Hexagonal Co5Cu from first principles

The starting structure is that of Co (P6_3/mmc), with 1/6 of the Co replaced by Cu in one ordered arrangement.

PBEsol: plane-wave DFT (VASP), gave the structure
MACE-MPA-0: machine-learned potential, relaxed for itself

Computing times, on virtual CPUs of a shared server
Method | k-points | One run
PBEsol (VASP) | 10×10×9 | 2.7 min on 1 CPU
MACE-MPA-0 | n/a | under 1 s on 1 CPU
One run is the wall time to compute the 6-atom cell from scratch, at fixed geometry with those k-points, plus any analysis of its bands, orbitals and charges, which differs between methods.

The density of states is a broadened average over interpolated bands, and can be 20% or more from the value at the Fermi level itself. The spins were started parallel, and another order may lie lower. The k-mesh alone can make changes of about 3% in the density of states, so its trend here is hardly resolved.

data_Co5Cu
_symmetry_space_group_name_H-M 'P-62m'
_symmetry_Int_Tables_number 189
_cell_length_a 4.262
_cell_length_b 4.262
_cell_length_c 4.002
_cell_angle_alpha 90
_cell_angle_beta 90
_cell_angle_gamma 120
loop_
_atom_site_label
_atom_site_fract_x
_atom_site_fract_y
_atom_site_fract_z
Co1 0 0.3361 0.5
Co2 0.3333 0.6667 0
Cu1 0 0 0

Property | PBEsol | MACE-MPA-0
Formation energy (eV/atom) | 0.062 | 0.072
Bulk modulus (GPa) | n/a | 179
Density of states within 0.4 eV of E_F (states/eV per atom) | 0.89 | n/a

At 0 K, MACE-MPA-0 finds no imaginary vibration in a supercell of 48 atoms. In PBEsol it is unstable against its elements.